Crystal record: AgInSO (P2/m)

AgInSO was modelled from AgInO2 (R-3m) by replacing 50% of the O by S in an ordered pattern.

We optimised the atoms and lattice with plane-wave PBEsol in our DFT code, keeping the symmetry. For comparison we relaxed it with the hybrid HSE06 (VASP), the machine-learned potential SevenNet-l3i5 and r2SCAN (our DFT code).

Computing times, on virtual CPUs of a shared Intel Xeon server
Method | k-points | One run
PBEsol (our DFT code) | 8×5×4 | 2 min on 1 CPU
r2SCAN (our DFT code) | 8×5×4 | 1.7 min on 1 CPU
PBE0 (our DFT code) | 5×3×3 | 2.1 min on 4 CPUs
HSE06 (VASP) | 5×3×3 | not given
SevenNet-l3i5 | n/a | under 1 s on 1 CPU
One run is the wall time to compute the 8-atom cell from scratch, at fixed geometry with those k-points, plus any analysis of its bands, orbitals and charges, which differs between methods. Semilocal runs correct the energies, forces and stresses of PBE0 (our DFT code) and HSE06 (VASP) for a coarse k-mesh, and a single run's time leaves them out.

An atom moved by 0.9 Å as the cell relaxed, so its bonds may not be those that it was built with. The cell's proportions changed by 64% as it relaxed. A machine-learned potential finds that this structure, once disturbed, distorts and gains at least 75 meV per atom. The formation energy's elemental references include the S8 molecule. The HSE06 k-mesh is coarse, which can put its gap about 0.1 eV off. A review of the runs doubts the formation energy and band gap, as the cell's symmetry or starting geometry may have kept it from a lower structure.

Property | PBEsol | HSE06 | SevenNet-l3i5 | r2SCAN
Band gap (eV) | 0.00 | 0.85 | n/a | 0.26
Formation energy (eV/atom) | −0.627 | −0.682 | −0.629 | n/a
Volume per atom (Å³) | 17.27 | 17.78 | 18.35 | 17.65
Harmonic-mean electron mass (m_e) | n/a | 0.223 | n/a | n/a
Harmonic-mean hole mass (m_e) | n/a | 0.52 | n/a | n/a

It has no band gap in PBEsol.

At 0 K, PBEsol finds it unstable against strain.

The crystal is monoclinic (P2/m). Its primitive cell in extended XYZ format, in Å:
8
Lattice="1.7547 3.0393 0 4.9958 -2.8843 -1.4285 3.0496 -1.7607 -7.6955" pbc="T T T"
O 4.184 -0.39 -3.466
O 5.616 -1.216 -5.658
S 1.168 -0.674 -1.922
S 6.878 -3.971 -7.202
Ag 0 0 0
Ag 3.375 0.077 -0.714
In 4.023 -2.322 -4.562
In 2.402 0.639 -3.848